BaAuNiF6 (C2)

BaAuNiF6 was built from BaAgNiF6 (C2) by replacing Ag by Cu, then replacing Cu by Au.

Method
We optimised the atoms and lattice with plane-wave PBEsol in VASP, keeping the symmetry. We then ran the hybrid HSE06 (VASP) and r2SCAN (VASP) on the result. For comparison we relaxed it with the machine-learned potential MACE-MPA-0.

Computing times, on virtual CPUs of a shared Intel Xeon server
Method | k-points | One run
PBEsol (VASP) | 7×7×6 | 3.5 min on 12 CPUs
r2SCAN (VASP) | 7×7×6 | 10 min on 16 CPUs
HSE06 (VASP) | 4×4×3 | 32 min on 16 CPUs
MACE-MPA-0 | n/a | under 1 s on 1 CPU
One run is the wall time to compute the 9-atom cell from scratch, at fixed geometry with those k-points, plus any analysis of its bands, orbitals and charges, which differs between methods.

The spins were started parallel, and another order may lie lower.

Structure
{"space_group": "C2 (No. 5)", "abc_angstrom": [5.938, 9.551, 5.286], "angles": [90, 93.3, 90], "sites": [["F", "4c", 0.1297, 0.8232, 0.2056], ["F", "4c", 0.1256, 0.5278, 0.2377], ["F", "4c", 0.2049, 0.1634, 0.177], ["Ni", "2a", 0, 0.6631, 0], ["Au", "2a", 0, 0.0027, 0], ["Ba", "2b", 0, 0.3276, 0.5]]}

Ba has 6 F at 2.50 to 2.66 Å; Ni has 6 F at 1.92 to 2.03 Å; Au has 6 F at 2.14 to 2.63 Å.

Stability
At 0 K, MACE-MPA-0 finds almost no stiffness against one strain.

Properties
Property | Method and value
Band gap (eV) | PBEsol gives 0.26, HSE06 gives 2.87, r2SCAN gives 0.83
Formation energy (eV/atom) | PBEsol gives −2.062
Spin moment per atom (μB) | PBEsol gives 0.11, HSE06 gives 0.11, r2SCAN gives 0.11
Volume per atom (Å³) | PBEsol gives 16.63, MACE-MPA-0 gives 17.95

The PBEsol gap is so narrow that the bands may be crossed or inverted.